Relaxed structures: GeS2

In GeS2, one Ge atom in 10 was replaced by Zn or Nb. All runs used one cell of 30 atoms, in which the atoms and the lattice relaxed.

GeS2 (I-42d), relaxed in r2SCAN+rVV10:
{"group": "I-42d", "cell": {"a": 5.546, "c": 9.09}, "sites": [["Ge", "4a", 0, 0, 0], ["S", "8d", 0.2376, 0.75, 0.125]]}

Zn substituting for Ge in GeS2 (I-42d), 1 in 10, spin-polarized, relaxed in r2SCAN:
{"group": "I-4", "cell": {"a": 12.389, "c": 9.288}, "sites": [["Ge", "2d", 0, 0.5, 0.75], ["Ge", "8g", 0.1019, 0.6997, 0.4981], ["Ge", "8g", 0.1032, 0.2003, 0.2532], ["S", "8g", 0.0423, 0.3525, 0.6247], ["S", "8g", 0.046, 0.8439, 0.3755], ["S", "8g", 0.0558, 0.3472, 0.1281], ["S", "8g", 0.0577, 0.851, 0.8717], ["S", "8g", 0.248, 0.2491, 0.3832], ["Zn", "2a", 0, 0, 0]]}

Zn substituting for Ge in GeS2 (I-42d), 1 in 10, spin-polarized, relaxed in PBEsol (doubtful):
{"group": "I-4", "cell": {"a": 12.045, "c": 9.336}, "sites": [["Ge", "2b", 0, 0, 0.5], ["Ge", "8g", 0.1018, 0.2003, 0.2481], ["Ge", "8g", 0.1032, 0.6996, 0.001], ["S", "8g", 0.0483, 0.35, 0.1249], ["S", "8g", 0.0483, 0.8495, 0.3748], ["S", "8g", 0.0507, 0.8507, 0.8781], ["S", "8g", 0.0548, 0.3451, 0.6241], ["S", "8g", 0.2456, 0.2505, 0.8679], ["Zn", "2d", 0, 0.5, 0.75]]}

Zn substituting for Ge in GeS2 (I-42d), 1 in 10, spin-polarized, relaxed in r2SCAN+rVV10:
{"group": "I-4", "cell": {"a": 12.047, "c": 9.399}, "sites": [["Ge", "2d", 0, 0.5, 0.75], ["Ge", "8g", 0.1018, 0.6997, 0.4981], ["Ge", "8g", 0.1034, 0.1997, 0.2524], ["S", "8g", 0.0471, 0.3507, 0.6241], ["S", "8g", 0.048, 0.8484, 0.3752], ["S", "8g", 0.0515, 0.349, 0.1278], ["S", "8g", 0.0547, 0.8464, 0.8715], ["S", "8g", 0.247, 0.7504, 0.1178], ["Zn", "2a", 0, 0, 0]]}

Nb substituting for Ge in GeS2 (I-42d), 1 in 10, spin-polarized, relaxed in r2SCAN:
{"group": "I-4", "cell": {"a": 12.73, "c": 9.171}, "sites": [["Ge", "2b", 0, 0, 0.5], ["Ge", "8g", 0.101, 0.1983, 0.2494], ["Ge", "8g", 0.1045, 0.7053, 0.0083], ["Nb", "2d", 0, 0.5, 0.75], ["S", "8g", 0.0391, 0.8552, 0.3752], ["S", "8g", 0.042, 0.3382, 0.1288], ["S", "8g", 0.0578, 0.3576, 0.6132], ["S", "8g", 0.0593, 0.8467, 0.8793], ["S", "8g", 0.2459, 0.2515, 0.3646]]}

Nb substituting for Ge in GeS2 (I-42d), 1 in 10, spin-polarized, relaxed in PBEsol:
{"group": "I-4", "cell": {"a": 12.531, "c": 9.151}, "sites": [["Ge", "2b", 0, 0, 0.5], ["Ge", "8g", 0.1005, 0.1984, 0.2495], ["Ge", "8g", 0.1047, 0.7059, 0.0077], ["Nb", "2d", 0, 0.5, 0.75], ["S", "8g", 0.0432, 0.8533, 0.3753], ["S", "8g", 0.0434, 0.3419, 0.1284], ["S", "8g", 0.0557, 0.8493, 0.8794], ["S", "8g", 0.0563, 0.3546, 0.6162], ["S", "8g", 0.2493, 0.2493, 0.3646]]}

Nb substituting for Ge in GeS2 (I-42d), 1 in 10, spin-polarized, relaxed in r2SCAN+rVV10:
{"group": "I-4", "cell": {"a": 12.384, "c": 9.279}, "sites": [["Ge", "2b", 0, 0, 0.5], ["Ge", "8g", 0.1006, 0.198, 0.2497], ["Ge", "8g", 0.1046, 0.7055, 0.0076], ["Nb", "2d", 0, 0.5, 0.75], ["S", "8g", 0.044, 0.3422, 0.1285], ["S", "8g", 0.0441, 0.8535, 0.3746], ["S", "8g", 0.0548, 0.8486, 0.8784], ["S", "8g", 0.0555, 0.353, 0.6135], ["S", "8g", 0.2489, 0.7502, 0.6342]]}
